Relaxed structures: Y5Ge2O12

A uniaxial stress strained Y5Ge2O12 along [100]. Positive strain is tensile. Indices refer to the conventional cell of the ordered crystal (C2/m). The atoms and the rest of the lattice relaxed, so that the only stress is the imposed one.

Y5Ge2O12 (C2/m), -1.2% uniaxial strain along [100], relaxed in r2SCAN (VASP):
{"group": "C2/m", "cell": {"a": 12.093, "b": 5.756, "c": 7.22, "beta": 106.84}, "sites": [["Ge", "4h", 0, 0.2441, 0.5], ["O", "4i", 0.0006, 0, 0.3222], ["O", "4i", 0.0011, 0.5, 0.3218], ["O", "8j", 0.1529, 0.25, 0.0754], ["O", "8j", 0.1599, 0.2604, 0.581], ["Y", "2a", 0, 0, 0], ["Y", "4i", 0.1937, 0.5, 0.857], ["Y", "4i", 0.1944, 0.5, 0.336]]}

Y5Ge2O12 (C2/m), -1.2% uniaxial strain along [100], relaxed in PBEsol (GPAW):
{"group": "C2/m", "cell": {"a": 12.037, "b": 5.727, "c": 7.174, "beta": 106.85}, "sites": [["Ge", "4h", 0, 0.2445, 0.5], ["O", "4i", 0.0007, 0, 0.3199], ["O", "4i", 0.0009, 0.5, 0.3191], ["O", "8j", 0.1529, 0.2499, 0.0749], ["O", "8j", 0.1618, 0.2615, 0.5821], ["Y", "2a", 0, 0, 0], ["Y", "4i", 0.1943, 0.5, 0.3357], ["Y", "4i", 0.1948, 0.5, 0.8573]]}

Y5Ge2O12 (C2/m), -2.4% uniaxial strain along [100], relaxed in r2SCAN (VASP):
{"group": "C2/m", "cell": {"a": 11.946, "b": 5.782, "c": 7.237, "beta": 106.54}, "sites": [["Ge", "4h", 0, 0.2438, 0.5], ["O", "4i", 0.0012, 0, 0.3227], ["O", "4i", 0.0017, 0.5, 0.3225], ["O", "8j", 0.1528, 0.2505, 0.0753], ["O", "8j", 0.1605, 0.2614, 0.5815], ["Y", "2a", 0, 0, 0], ["Y", "4i", 0.1933, 0.5, 0.8571], ["Y", "4i", 0.1948, 0.5, 0.3351]]}

Y5Ge2O12 (C2/m), -2.4% uniaxial strain along [100], relaxed in PBEsol (GPAW):
{"group": "C2/m", "cell": {"a": 11.89, "b": 5.753, "c": 7.19, "beta": 106.55}, "sites": [["Ge", "4h", 0, 0.2442, 0.5], ["O", "4i", 0.0014, 0, 0.3205], ["O", "4i", 0.0015, 0.5, 0.3198], ["O", "8j", 0.1528, 0.2504, 0.0748], ["O", "8j", 0.1624, 0.2627, 0.5828], ["Y", "2a", 0, 0, 0], ["Y", "4i", 0.1944, 0.5, 0.8574], ["Y", "4i", 0.1947, 0.5, 0.3349]]}

Y5Ge2O12 (C2/m), -3.6% uniaxial strain along [100], relaxed in r2SCAN (VASP):
{"group": "C2/m", "cell": {"a": 11.799, "b": 5.809, "c": 7.253, "beta": 106.22}, "sites": [["Ge", "4h", 0, 0.2434, 0.5], ["O", "4i", 0.0019, 0, 0.3233], ["O", "4i", 0.0023, 0.5, 0.3232], ["O", "8j", 0.1528, 0.2509, 0.0752], ["O", "8j", 0.1611, 0.2626, 0.5821], ["Y", "2a", 0, 0, 0], ["Y", "4i", 0.1928, 0.5, 0.8571], ["Y", "4i", 0.1954, 0.5, 0.3342]]}

Y5Ge2O12 (C2/m), -3.6% uniaxial strain along [100], relaxed in PBEsol (GPAW):
{"group": "C2/m", "cell": {"a": 11.744, "b": 5.779, "c": 7.206, "beta": 106.21}, "sites": [["Ge", "4h", 0, 0.2438, 0.5], ["O", "4i", 0.002, 0, 0.3211], ["O", "4i", 0.0021, 0.5, 0.3206], ["O", "8j", 0.1527, 0.2509, 0.0747], ["O", "8j", 0.1631, 0.2641, 0.5834], ["Y", "2a", 0, 0, 0], ["Y", "4i", 0.1939, 0.5, 0.8575], ["Y", "4i", 0.1953, 0.5, 0.334]]}

Y5Ge2O12 (C2/m), -3.6% uniaxial strain along [100], other dimensions held, relaxed in r2SCAN (VASP):
{"group": "C2/m", "cell": {"a": 11.799, "b": 5.732, "c": 7.181, "beta": 106.54}, "sites": [["Ge", "4h", 0, 0.2436, 0.5], ["O", "4i", 0.0015, 0, 0.3218], ["O", "4i", 0.0016, 0.5, 0.3213], ["O", "8j", 0.1523, 0.2511, 0.0747], ["O", "8j", 0.1612, 0.2618, 0.582], ["Y", "2a", 0, 0, 0], ["Y", "4i", 0.1935, 0.5, 0.8572], ["Y", "4i", 0.1947, 0.5, 0.3344]]}

Y5Ge2O12 (C2/m), -3.6% uniaxial strain along [100], other dimensions held, relaxed in PBEsol (GPAW):
{"group": "C2/m", "cell": {"a": 11.744, "b": 5.703, "c": 7.135, "beta": 106.55}, "sites": [["Ge", "4h", 0, 0.2441, 0.5], ["O", "4i", 0.0014, 0.5, 0.3185], ["O", "4i", 0.0016, 0, 0.3196], ["O", "8j", 0.1523, 0.2511, 0.0741], ["O", "8j", 0.1632, 0.2633, 0.5833], ["Y", "2a", 0, 0, 0], ["Y", "4i", 0.1946, 0.5, 0.3341], ["Y", "4i", 0.1946, 0.5, 0.8576]]}
